Relaxed structures: InAlNSb

Biaxial strain was applied to InAlNSb in the (0001) plane. Positive strain is tensile. Indices refer to the conventional cell of the ordered crystal (R3m). The atoms and the rest of the lattice relaxed, so that the only stress is the imposed one.

InAlNSb (R3m), relaxed in LDA (VASP):
{"group": "R3m", "cell": {"a": 3.843, "c": 19.569}, "sites": [["Al", "3a", 0, 0, 0.9752], ["In", "3a", 0, 0, 0.5187], ["N", "3a", 0, 0, 0.8808], ["Sb", "3a", 0, 0, 0.3753]]}

InAlNSb (R3m), -2% biaxial strain in the (0001) plane, relaxed in LDA (VASP):
{"group": "R3m", "cell": {"a": 3.767, "c": 19.9}, "sites": [["Al", "3a", 0, 0, 0.0261], ["In", "3a", 0, 0, 0.4816], ["N", "3a", 0, 0, 0.1189], ["Sb", "3a", 0, 0, 0.6234]]}

InAlNSb (R3m), -1% biaxial strain in the (0001) plane, relaxed in LDA (VASP):
{"group": "R3m", "cell": {"a": 3.805, "c": 19.727}, "sites": [["Al", "3a", 0, 0, 0.0254], ["In", "3a", 0, 0, 0.4815], ["N", "3a", 0, 0, 0.1191], ["Sb", "3a", 0, 0, 0.624]]}

InAlNSb (R3m), +1% biaxial strain in the (0001) plane, relaxed in LDA (VASP):
{"group": "R3m", "cell": {"a": 3.882, "c": 19.43}, "sites": [["Al", "3a", 0, 0, 0.9758], ["In", "3a", 0, 0, 0.5188], ["N", "3a", 0, 0, 0.8807], ["Sb", "3a", 0, 0, 0.3747]]}

InAlNSb (R3m), +2% biaxial strain in the (0001) plane, relaxed in LDA (VASP):
{"group": "R3m", "cell": {"a": 3.92, "c": 19.302}, "sites": [["Al", "3a", 0, 0, 0.9763], ["In", "3a", 0, 0, 0.519], ["N", "3a", 0, 0, 0.8805], ["Sb", "3a", 0, 0, 0.3741]]}

InAlNSb (R3m), +2% biaxial strain in the (0001) plane, other dimensions held, relaxed in LDA (VASP):
{"group": "R3m", "cell": {"a": 3.92, "c": 19.569}, "sites": [["Al", "3a", 0, 0, 0.9759], ["In", "3a", 0, 0, 0.5188], ["N", "3a", 0, 0, 0.8811], ["Sb", "3a", 0, 0, 0.3742]]}
